Mo3CoNi2Si3 (P3m1)

This crystal was derived from V3CoNi2Si3 (P3m1; itself made from NiSi2 by substitution) by replacing V by Nb, then replacing Nb by Mo.

Method
We optimised the atoms and lattice with plane-wave r2SCAN in VASP, keeping the symmetry. We then ran RPA@r2SCAN (VASP) on the result. For comparison we relaxed it with PBEsol (VASP).

Computing times, on virtual CPUs of a shared Intel Xeon server
Method | k-points | One run
r2SCAN (VASP) | 9×9×3 | not given
r2SCAN (GPAW) | 9×9×3 | 4.2 min on 6 CPUs
PBEsol (VASP) | 9×9×3 | not given
MS-B86bl (VASP) | 9×9×3 | not given
RPA@r2SCAN (VASP) | n/a | not given
One run is the wall time to compute the 9-atom cell from scratch, at fixed geometry with those k-points, plus any analysis of its bands, orbitals and charges, which differs between methods. The RPA's time for a cell covers about twenty starts of its program, on the primitive cell and several k-meshes, which count as one run.

In a related crystal, the density of states at E_F still moved on a denser k-mesh. The properties listed below are for a state with no moment on Co or Ni. The RPA's numerical error is about 5 meV per atom in a crystal with a clear gap and 15 in one without, or at times three times that, so it doesn't resolve smaller differences. Its formation energies count from magnetic elements whose own energies can be 0.1 to 0.2 eV per atom off. The density of states is a broadened average over interpolated bands, and can be 20% or more from the value at the Fermi level itself.

Structure
The crystal is trigonal (P3m1). Its primitive cell in extended XYZ format, in Å:
9
Lattice="-1.902 -3.2944 0 3.804 0 0 0 0 10.1666" pbc="T T T"
Si 0 0 2.658
Si 0 -2.196 5.759
Si 1.902 -1.098 4.216
Mo 0 0 7.663
Mo 0 -2.196 1.034
Mo 1.902 -1.098 9.162
Co 0 -2.196 3.404
Ni 0 0 0.276
Ni 1.902 -1.098 6.495

Properties
Method | Formation energy (eV/atom) | Volume per atom (Å³) | Density of states at E_F (states/eV per atom)
r2SCAN | 0.052 | 14.16 | 0.62
PBEsol | −0.018 | 14.01 | 0.66
RPA@r2SCAN | 0.138 | n/a | n/a

It has no band gap in r2SCAN, and the states at the Fermi level are mainly Mo d and Ni d.

Stability
At 0 K, the machine-learned potential MACE-MPA-0 finds no imaginary vibration in a supercell of 36 atoms. In r2SCAN it is unstable against its elements.